Magnetic moments of CaVPt (Pbcm)

The starting structure is that of CaPdAl (Pbcm), with Al replaced by V, and Pd replaced by Pt.

VASP relaxed the atoms and the lattice in PBE, with PBE PAW potentials (Ca_pv, V_pv, Pt), a 520 eV cutoff, Gaussian smearing of 0.1 eV and 5×3×2 k-points along the computed cell's own vectors. The spins are collinear and spin–orbit coupling is left out, so no moment has an orbital part. An atom's moment is the part within a sphere round it, so the atoms' moments needn't add up to the cell's. In a test, such moments on V to Ni lay typically 0.2 to 0.4 μB from measured ordered moments. In a test, a search of spin orders like the one below ended with antiparallel spins for three in four known antiferromagnets, and with parallel ones for seven in eight ferromagnets.

Computing times, on virtual CPUs of a shared server
Method | k-points | Work | Runs | Total CPU time
PBE (VASP) | 5×3×2 | 1 cell of 24 atoms, relaxed | 14 | 11 h
A total includes any relaxation, mostly from another method's geometry, and further runs for band edges, spin states, other properties or references, whose cells and meshes can differ.

The PBE formation energy is against the pure elements, each relaxed by the same method, and has no fitted corrections. In a test on known compounds, such values lay typically 0.05 eV per atom from measured enthalpies, and over 0.18 in one case of ten. It doesn't show whether the crystal is stable against other compounds.

The crystal is orthorhombic (Pbcm). Its 24-atom cell in extended XYZ format, in Å:
24
Lattice="0 0 -5.1717 0 -8.1953 0 -11.795 0 0" pbc="T T T"
Ca -9.614 -3.255 -3.879
Ca -8.079 -4.941 -1.293
Ca -9.614 -0.843 -1.293
Ca -8.079 -7.352 -3.879
Ca -3.716 -3.255 -3.879
Ca -2.181 -4.941 -1.293
Ca -3.716 -0.843 -1.293
Ca -2.181 -7.352 -3.879
V -11.128 -6.146 0
V -11.128 -6.146 -2.586
V -6.564 -2.049 -2.586
V -6.564 -2.049 0
V -5.231 -6.146 0
V -5.231 -6.146 -2.586
V -0.667 -2.049 -2.586
V -0.667 -2.049 0
Pt -11.103 -0.217 -3.879
Pt -6.59 -4.315 -3.879
Pt -11.103 -3.88 -1.293
Pt -6.59 -7.978 -1.293
Pt -5.205 -0.217 -3.879
Pt -0.692 -4.315 -3.879
Pt -5.205 -3.88 -1.293
Pt -0.692 -7.978 -1.293

Spin moments in μB, in the same order of atoms:
PBE: 0.00 0.00 0.00 0.00 0.00 0.00 0.00 0.00 1.20 −1.20 −1.20 1.20 −1.20 1.20 1.20 −1.20 0.00 0.00 0.00 0.00 0.00 0.00 0.00 0.00

Net spin moment of the 24-atom cell: PBE gives 0.00 μB
Formation energy: PBE gives −0.372 eV/atom
Volume: PBE gives 20.83 Å³ per atom

In PBE the state given has antiparallel spins that cancel, and no gap or one of under 0.1 eV. Its spins started with sizes of 2.5 μB on V. The cell was doubled to hold this order. The crystal was first relaxed from a start with parallel spins, and two other patterns of signs were then tried at that geometry. The lower lay 4 meV per atom of V below the first state, so it was relaxed in its turn and is the one given. The first had no atom with a moment of 0.1 μB or more, with a net moment of 0.01 μB for this cell. So small a difference leaves the true order open. The relaxation kept the symmetry of the atoms and their starting spins. Any distortions of under 0.02 Å were then averaged out.